Tetragonal Au2Ag3Pd3 from first principles

Au2Ag3Pd3 was derived from Au2Ag3Cu3 (P4mm; itself made from AuCu3 by substitution) by replacing Cu by Pd.

Method
We optimised the atoms and lattice with plane-wave PBEsol in VASP, keeping the symmetry. For comparison we relaxed it with the machine-learned potential PET-MAD-S 1.6.

Computing times, on virtual CPUs of a shared server
Method | k-points | One run
PBEsol (VASP) | 9×9×5 | 2.9 min on 1 CPU
PET-MAD-S 1.6 | n/a | under 1 s on 1 CPU
One run is the wall time to compute the 8-atom cell from scratch, at fixed geometry with those k-points, plus any analysis of its bands, orbitals and charges, which differs between methods.

The density of states is a broadened average over interpolated bands, and can be 20% or more from the value at the Fermi level itself. The orbitals' densities at the program's own Fermi level add up to more than the PBEsol density of states. Two such values in three are over 10% too low, and some by half.

Structure
The crystal is tetragonal (P4mm). Its primitive cell in JSON:
{"lattice_angstrom": [[3.976, 0.0, 0.0], [0.0, -3.976, 0.0], [0.0, 0.0, -8.0105]], "species": ["Pd", "Pd", "Pd", "Ag", "Ag", "Ag", "Au", "Au"], "fractional": [[0.5, 0.5, 0.9949], [0.5, 0.0, 0.7523], [0.0, 0.5, 0.7523], [0.5, 0.5, 0.5049], [0.5, 0.0, 0.2471], [0.0, 0.5, 0.2471], [0.0, 0.0, 0.9944], [0.0, 0.0, 0.5068]]}

Properties
Method | Formation energy (eV/atom) | Volume per atom (Å³) | Bulk modulus (GPa) | Density of states at E_F (states/eV per atom)
PBEsol | −0.081 | 15.83 | n/a | 0.40
PET-MAD-S 1.6 | −0.073 | 16.50 | 121 | n/a

It has no band gap in PBEsol.

Stability
At 0 K, PET-MAD-S 1.6 finds no imaginary vibration in a supercell of 32 atoms.